Relaxed structures: YInGe2O7

Biaxial strain was applied to YInGe2O7 in the (001) plane. Positive strain is tensile. Indices refer to the conventional cell of the ordered crystal (C2). The atoms and the rest of the lattice relaxed, so that the only stress is the imposed one.

YInGe2O7 (C2), relaxed in r2SCAN+rVV10+SOC:
{"group": "C2", "cell": {"a": 6.873, "b": 8.875, "c": 4.881, "beta": 101.12}, "sites": [["Ge", "4c", 0.2282, 0.0001, 0.415], ["In", "2a", 0, 0.6849, 0], ["O", "2b", 0, 0.0548, 0.5], ["O", "4c", 0.1038, 0.4902, 0.2701], ["O", "4c", 0.2222, 0.8353, 0.2183], ["O", "4c", 0.2411, 0.6586, 0.787], ["Y", "2a", 0, 0.292, 0]]}

YInGe2O7 (C2), -2% biaxial strain in the (001) plane, relaxed in r2SCAN:
{"group": "C2", "cell": {"a": 6.741, "b": 8.752, "c": 4.998, "beta": 100.64}, "sites": [["Ge", "4c", 0.2322, 0.9998, 0.4169], ["In", "2a", 0, 0.6852, 0], ["O", "2b", 0, 0.0538, 0.5], ["O", "4c", 0.1025, 0.4897, 0.2723], ["O", "4c", 0.2237, 0.8347, 0.2196], ["O", "4c", 0.2396, 0.6604, 0.783], ["Y", "2a", 0, 0.2919, 0]]}

YInGe2O7 (C2), -2% biaxial strain in the (001) plane, relaxed in PBEsol:
{"group": "C2", "cell": {"a": 6.712, "b": 8.765, "c": 5.007, "beta": 100.51}, "sites": [["Ge", "4c", 0.2341, 0.9993, 0.4158], ["In", "2a", 0, 0.6852, 0], ["O", "2b", 0, 0.0545, 0.5], ["O", "4c", 0.0989, 0.4891, 0.2724], ["O", "4c", 0.2255, 0.8336, 0.2178], ["O", "4c", 0.2406, 0.662, 0.7834], ["Y", "2a", 0, 0.2923, 0]]}

YInGe2O7 (C2), -2% biaxial strain in the (001) plane, relaxed in r2SCAN+rVV10+SOC:
{"group": "C2", "cell": {"a": 6.736, "b": 8.699, "c": 4.978, "beta": 100.41}, "sites": [["Ge", "4c", 0.2331, 0.9997, 0.4189], ["In", "2a", 0, 0.6857, 0], ["O", "2b", 0, 0.0554, 0.5], ["O", "4c", 0.1025, 0.489, 0.2702], ["O", "4c", 0.2242, 0.8341, 0.2202], ["O", "4c", 0.2375, 0.6619, 0.7791], ["Y", "2a", 0, 0.2895, 0]]}

YInGe2O7 (C2), -1% biaxial strain in the (001) plane, relaxed in r2SCAN:
{"group": "C2", "cell": {"a": 6.81, "b": 8.841, "c": 4.949, "beta": 101.0}, "sites": [["Ge", "4c", 0.2298, 0.9999, 0.415], ["In", "2a", 0, 0.6848, 0], ["O", "2b", 0, 0.0533, 0.5], ["O", "4c", 0.1032, 0.4903, 0.2721], ["O", "4c", 0.2228, 0.8353, 0.2185], ["O", "4c", 0.2413, 0.6589, 0.7865], ["Y", "2a", 0, 0.293, 0]]}

YInGe2O7 (C2), -1% biaxial strain in the (001) plane, relaxed in PBEsol:
{"group": "C2", "cell": {"a": 6.781, "b": 8.854, "c": 4.957, "beta": 100.88}, "sites": [["Ge", "4c", 0.2316, 0.9995, 0.4139], ["In", "2a", 0, 0.6848, 0], ["O", "2b", 0, 0.0541, 0.5], ["O", "4c", 0.0998, 0.4897, 0.2719], ["O", "4c", 0.2247, 0.8343, 0.2167], ["O", "4c", 0.2421, 0.6604, 0.7869], ["Y", "2a", 0, 0.2934, 0]]}

YInGe2O7 (C2), -1% biaxial strain in the (001) plane, relaxed in r2SCAN+rVV10+SOC:
{"group": "C2", "cell": {"a": 6.805, "b": 8.787, "c": 4.93, "beta": 100.77}, "sites": [["Ge", "4c", 0.2306, 0.9999, 0.417], ["In", "2a", 0, 0.6853, 0], ["O", "2b", 0, 0.0551, 0.5], ["O", "4c", 0.1032, 0.4896, 0.2701], ["O", "4c", 0.2233, 0.8347, 0.2193], ["O", "4c", 0.2393, 0.6602, 0.783], ["Y", "2a", 0, 0.2908, 0]]}

YInGe2O7 (C2), +1% biaxial strain in the (001) plane, relaxed in r2SCAN:
{"group": "C2", "cell": {"a": 6.948, "b": 9.02, "c": 4.851, "beta": 101.7}, "sites": [["Ge", "4c", 0.2251, 0.0003, 0.4108], ["In", "2a", 0, 0.6838, 0], ["O", "2b", 0, 0.0525, 0.5], ["O", "4c", 0.1045, 0.4913, 0.2719], ["O", "4c", 0.2206, 0.8366, 0.2161], ["O", "4c", 0.2447, 0.6561, 0.7935], ["Y", "2a", 0, 0.295, 0]]}

YInGe2O7 (C2), +1% biaxial strain in the (001) plane, relaxed in PBEsol:
{"group": "C2", "cell": {"a": 6.918, "b": 9.033, "c": 4.856, "beta": 101.6}, "sites": [["Ge", "4c", 0.2268, 0.9998, 0.4099], ["In", "2a", 0, 0.6839, 0], ["O", "2b", 0, 0.0535, 0.5], ["O", "4c", 0.1015, 0.4906, 0.2713], ["O", "4c", 0.2228, 0.8357, 0.2142], ["O", "4c", 0.2453, 0.6576, 0.7939], ["Y", "2a", 0, 0.2952, 0]]}

YInGe2O7 (C2), +1% biaxial strain in the (001) plane, relaxed in r2SCAN+rVV10+SOC:
{"group": "C2", "cell": {"a": 6.942, "b": 8.965, "c": 4.831, "beta": 101.47}, "sites": [["Ge", "4c", 0.2258, 0.0002, 0.4128], ["In", "2a", 0, 0.6843, 0], ["O", "2b", 0, 0.0544, 0.5], ["O", "4c", 0.1045, 0.4906, 0.2701], ["O", "4c", 0.221, 0.836, 0.217], ["O", "4c", 0.2429, 0.6572, 0.7907], ["Y", "2a", 0, 0.293, 0]]}

YInGe2O7 (C2), +2% biaxial strain in the (001) plane, relaxed in r2SCAN:
{"group": "C2", "cell": {"a": 7.016, "b": 9.109, "c": 4.801, "beta": 102.05}, "sites": [["Ge", "4c", 0.2228, 0.0004, 0.4087], ["In", "2a", 0, 0.6833, 0], ["O", "2b", 0, 0.0521, 0.5], ["O", "4c", 0.1052, 0.4917, 0.2719], ["O", "4c", 0.2193, 0.8373, 0.2147], ["O", "4c", 0.2465, 0.655, 0.7969], ["Y", "2a", 0, 0.2959, 0]]}

YInGe2O7 (C2), +2% biaxial strain in the (001) plane, relaxed in PBEsol:
{"group": "C2", "cell": {"a": 6.986, "b": 9.123, "c": 4.805, "beta": 101.94}, "sites": [["Ge", "4c", 0.2243, 0, 0.4078], ["In", "2a", 0, 0.6833, 0], ["O", "2b", 0, 0.0532, 0.5], ["O", "4c", 0.1023, 0.491, 0.2712], ["O", "4c", 0.2216, 0.8364, 0.2128], ["O", "4c", 0.247, 0.6563, 0.7973], ["Y", "2a", 0, 0.2961, 0]]}

YInGe2O7 (C2), +2% biaxial strain in the (001) plane, relaxed in r2SCAN+rVV10+SOC:
{"group": "C2", "cell": {"a": 7.011, "b": 9.054, "c": 4.781, "beta": 101.82}, "sites": [["Ge", "4c", 0.2234, 0.0004, 0.4105], ["In", "2a", 0, 0.6837, 0], ["O", "2b", 0, 0.0542, 0.5], ["O", "4c", 0.1051, 0.4911, 0.2702], ["O", "4c", 0.2195, 0.8367, 0.2157], ["O", "4c", 0.2448, 0.6559, 0.7944], ["Y", "2a", 0, 0.294, 0]]}

YInGe2O7 (C2), +2% biaxial strain in the (001) plane, other dimensions held, relaxed in r2SCAN:
{"group": "C2", "cell": {"a": 7.016, "b": 9.109, "c": 4.904, "beta": 101.58}, "sites": [["Ge", "4c", 0.2242, 0.0004, 0.4096], ["In", "2a", 0, 0.6835, 0], ["O", "2b", 0, 0.0488, 0.5], ["O", "4c", 0.106, 0.4922, 0.2747], ["O", "4c", 0.2205, 0.8377, 0.2151], ["O", "4c", 0.2474, 0.6546, 0.7972], ["Y", "2a", 0, 0.2977, 0]]}

YInGe2O7 (C2), +2% biaxial strain in the (001) plane, other dimensions held, relaxed in PBEsol:
{"group": "C2", "cell": {"a": 6.986, "b": 9.123, "c": 4.91, "beta": 101.46}, "sites": [["Ge", "4c", 0.2258, 0, 0.4085], ["In", "2a", 0, 0.6835, 0], ["O", "2b", 0, 0.0499, 0.5], ["O", "4c", 0.1031, 0.4915, 0.2743], ["O", "4c", 0.2228, 0.8369, 0.2129], ["O", "4c", 0.2481, 0.656, 0.7981], ["Y", "2a", 0, 0.2981, 0]]}

YInGe2O7 (C2), +2% biaxial strain in the (001) plane, other dimensions held, relaxed in r2SCAN+rVV10+SOC:
{"group": "C2", "cell": {"a": 7.011, "b": 9.054, "c": 4.884, "beta": 101.35}, "sites": [["Ge", "4c", 0.2248, 0.0004, 0.4113], ["In", "2a", 0, 0.684, 0], ["O", "2b", 0, 0.0509, 0.5], ["O", "4c", 0.1059, 0.4917, 0.2732], ["O", "4c", 0.2207, 0.837, 0.2161], ["O", "4c", 0.2458, 0.6555, 0.7952], ["Y", "2a", 0, 0.2959, 0]]}
